Relaxed structures: Y2Ni4ZnGe3

In Y2Ni4ZnGe3, one Ni atom in 12 (site 2 of 3) was replaced by Al or Cu. All runs used one cell of 30 atoms, in which the atoms and the lattice relaxed.

Y2Ni4ZnGe3 (C222), relaxed in r2SCAN:
{"group": "C222", "cell": {"a": 5.694, "b": 5.699, "c": 9.682}, "sites": [["Ge", "2d", 0, 0, 0.5], ["Ge", "4k", 0.25, 0.25, 0.1301], ["Ni", "2a", 0, 0, 0], ["Ni", "2b", 0, 0.5, 0], ["Ni", "4k", 0.25, 0.25, 0.3686], ["Y", "4k", 0.25, 0.25, 0.7506], ["Zn", "2c", 0, 0.5, 0.5]]}

Y2Ni4ZnGe3 (C222), relaxed in PBEsol:
{"group": "C222", "cell": {"a": 5.656, "b": 5.657, "c": 9.646}, "sites": [["Ge", "2d", 0, 0, 0.5], ["Ge", "4k", 0.25, 0.25, 0.1304], ["Ni", "2a", 0, 0, 0], ["Ni", "2b", 0, 0.5, 0], ["Ni", "4k", 0.25, 0.25, 0.368], ["Y", "4k", 0.25, 0.25, 0.7504], ["Zn", "2c", 0, 0.5, 0.5]]}

Y2Ni4ZnGe3 (C222), relaxed in HSE06:
{"group": "C222", "cell": {"a": 5.768, "b": 5.782, "c": 9.461}, "sites": [["Ge", "2d", 0, 0, 0.5], ["Ge", "4k", 0.25, 0.25, 0.1269], ["Ni", "2a", 0, 0, 0], ["Ni", "2b", 0, 0.5, 0], ["Ni", "4k", 0.25, 0.25, 0.3707], ["Y", "4k", 0.25, 0.25, 0.7549], ["Zn", "2c", 0, 0.5, 0.5]]}

Al substituting for Ni (site 2 of 3) in Y2Ni4ZnGe3 (C222), 1 in 12, relaxed in r2SCAN:
{"group": "C222", "cell": {"a": 5.676, "b": 17.157, "c": 9.79}, "sites": [["Al", "2b", 0, 0.5, 0], ["Ge", "2d", 0, 0, 0.5], ["Ge", "4h", 0, 0.3285, 0.5], ["Ge", "4k", 0.25, 0.25, 0.1188], ["Ge", "8l", 0.2364, 0.0846, 0.8549], ["Ni", "2a", 0, 0, 0], ["Ni", "4g", 0, 0.1617, 0], ["Ni", "4g", 0, 0.3416, 0], ["Ni", "4k", 0.25, 0.25, 0.3564], ["Ni", "8l", 0.2462, 0.086, 0.6208], ["Y", "4k", 0.25, 0.25, 0.7592], ["Y", "8l", 0.2467, 0.4146, 0.258], ["Zn", "2c", 0, 0.5, 0.5], ["Zn", "4h", 0, 0.1736, 0.5]]}

Al substituting for Ni (site 2 of 3) in Y2Ni4ZnGe3 (C222), 1 in 12, relaxed in PBEsol:
{"group": "C222", "cell": {"a": 5.633, "b": 17.052, "c": 9.753}, "sites": [["Al", "2b", 0, 0.5, 0], ["Ge", "2d", 0, 0, 0.5], ["Ge", "4h", 0, 0.3281, 0.5], ["Ge", "4k", 0.25, 0.25, 0.1176], ["Ge", "8l", 0.2355, 0.0845, 0.8542], ["Ni", "2a", 0, 0, 0], ["Ni", "4g", 0, 0.161, 0], ["Ni", "4g", 0, 0.3422, 0], ["Ni", "4k", 0.25, 0.25, 0.3546], ["Ni", "8l", 0.2463, 0.0862, 0.621], ["Y", "4k", 0.25, 0.25, 0.7596], ["Y", "8l", 0.2461, 0.4145, 0.2584], ["Zn", "2c", 0, 0.5, 0.5], ["Zn", "4h", 0, 0.1739, 0.5]]}

Al substituting for Ni (site 2 of 3) in Y2Ni4ZnGe3 (C222), 1 in 12, relaxed in HSE06:
{"group": "C222", "cell": {"a": 5.705, "b": 17.386, "c": 9.642}, "sites": [["Al", "2b", 0, 0.5, 0], ["Ge", "2d", 0, 0, 0.5], ["Ge", "4h", 0, 0.3265, 0.5], ["Ge", "4k", 0.25, 0.25, 0.1081], ["Ge", "8l", 0.2352, 0.0836, 0.8524], ["Ni", "2a", 0, 0, 0], ["Ni", "4g", 0, 0.1586, 0], ["Ni", "4g", 0, 0.3458, 0], ["Ni", "4k", 0.25, 0.25, 0.3494], ["Ni", "8l", 0.2445, 0.0871, 0.6144], ["Y", "4k", 0.25, 0.25, 0.7667], ["Y", "8l", 0.2462, 0.4134, 0.2564], ["Zn", "2c", 0, 0.5, 0.5], ["Zn", "4h", 0, 0.177, 0.5]]}

Cu substituting for Ni (site 2 of 3) in Y2Ni4ZnGe3 (C222), 1 in 12, relaxed in r2SCAN:
{"group": "C222", "cell": {"a": 5.707, "b": 17.127, "c": 9.684}, "sites": [["Cu", "2b", 0, 0.5, 0], ["Ge", "2d", 0, 0, 0.5], ["Ge", "4h", 0, 0.3323, 0.5], ["Ge", "4k", 0.25, 0.25, 0.1282], ["Ge", "8l", 0.2453, 0.0843, 0.8661], ["Ni", "2a", 0, 0, 0], ["Ni", "4g", 0, 0.1655, 0], ["Ni", "4g", 0, 0.3337, 0], ["Ni", "4k", 0.25, 0.25, 0.3668], ["Ni", "8l", 0.2491, 0.0839, 0.6284], ["Y", "4k", 0.25, 0.25, 0.7526], ["Y", "8l", 0.2489, 0.4163, 0.2507], ["Zn", "2c", 0, 0.5, 0.5], ["Zn", "4h", 0, 0.168, 0.5]]}

Cu substituting for Ni (site 2 of 3) in Y2Ni4ZnGe3 (C222), 1 in 12, relaxed in PBEsol:
{"group": "C222", "cell": {"a": 5.665, "b": 17.006, "c": 9.651}, "sites": [["Cu", "2b", 0, 0.5, 0], ["Ge", "2d", 0, 0, 0.5], ["Ge", "4h", 0, 0.3322, 0.5], ["Ge", "4k", 0.25, 0.25, 0.1281], ["Ge", "8l", 0.2455, 0.0842, 0.866], ["Ni", "2a", 0, 0, 0], ["Ni", "4g", 0, 0.1655, 0], ["Ni", "4g", 0, 0.3339, 0], ["Ni", "4k", 0.25, 0.25, 0.3658], ["Ni", "8l", 0.2492, 0.084, 0.6292], ["Y", "4k", 0.25, 0.25, 0.7524], ["Y", "8l", 0.249, 0.4163, 0.2511], ["Zn", "2c", 0, 0.5, 0.5], ["Zn", "4h", 0, 0.1681, 0.5]]}

Cu substituting for Ni (site 2 of 3) in Y2Ni4ZnGe3 (C222), 1 in 12, relaxed in HSE06:
{"group": "C222", "cell": {"a": 5.782, "b": 17.385, "c": 9.468}, "sites": [["Cu", "2b", 0, 0.5, 0], ["Ge", "2d", 0, 0, 0.5], ["Ge", "4h", 0, 0.3311, 0.5], ["Ge", "4k", 0.25, 0.25, 0.1216], ["Ge", "8l", 0.2429, 0.0841, 0.8658], ["Ni", "2a", 0, 0, 0], ["Ni", "4g", 0, 0.1646, 0], ["Ni", "4g", 0, 0.3357, 0], ["Ni", "4k", 0.25, 0.25, 0.3654], ["Ni", "8l", 0.2483, 0.0846, 0.623], ["Y", "4k", 0.25, 0.25, 0.7587], ["Y", "8l", 0.248, 0.416, 0.2467], ["Zn", "2c", 0, 0.5, 0.5], ["Zn", "4h", 0, 0.1697, 0.5]]}
